Relaxed structures: MoGeSi

In MoGeSi, one Mo atom in 9 was replaced by Mn, Nb or W. All runs used one cell of 27 atoms, in which the atoms and the lattice relaxed.

Mn substituting for Mo in MoGeSi (I4mm), 1 in 9, spin-polarized, relaxed in PBE (GPAW):
{"group": "I4mm", "cell": {"a": 9.796, "c": 8.061}, "sites": [["Ge", "2a", 0, 0, 0.3317], ["Ge", "8c", 0.1646, 0.1646, 0.8367], ["Ge", "8d", 0, 0.3332, 0.3345], ["Mn", "2a", 0, 0, 0.007], ["Mo", "8c", 0.1662, 0.1662, 0.5038], ["Mo", "8d", 0, 0.3333, 0.0036], ["Si", "2a", 0, 0, 0.6593], ["Si", "8c", 0.1652, 0.1652, 0.1598], ["Si", "8d", 0, 0.333, 0.6622]]}

Nb substituting for Mo in MoGeSi (I4mm), 1 in 9, relaxed in PBE (GPAW):
{"group": "I4mm", "cell": {"a": 9.851, "c": 8.123}, "sites": [["Ge", "2a", 0, 0, 0.335], ["Ge", "8c", 0.1673, 0.1673, 0.8348], ["Ge", "8d", 0, 0.3332, 0.3351], ["Mo", "8c", 0.1671, 0.1671, 0.5036], ["Mo", "8d", 0, 0.3345, 0.0039], ["Nb", "2a", 0, 0, 0.0027], ["Si", "2a", 0, 0, 0.6601], ["Si", "8c", 0.1682, 0.1682, 0.162], ["Si", "8d", 0, 0.3332, 0.6612]]}

W substituting for Mo in MoGeSi (I4mm), 1 in 9, relaxed in PBE (GPAW):
{"group": "I4mm", "cell": {"a": 9.835, "c": 8.084}, "sites": [["Ge", "2a", 0, 0, 0.3361], ["Ge", "8c", 0.167, 0.167, 0.8349], ["Ge", "8d", 0, 0.3334, 0.3351], ["Mo", "8c", 0.1668, 0.1668, 0.5038], ["Mo", "8d", 0, 0.3335, 0.0036], ["Si", "2a", 0, 0, 0.662], ["Si", "8c", 0.1666, 0.1666, 0.1611], ["Si", "8d", 0, 0.3335, 0.6611], ["W", "2a", 0, 0, 0.0038]]}
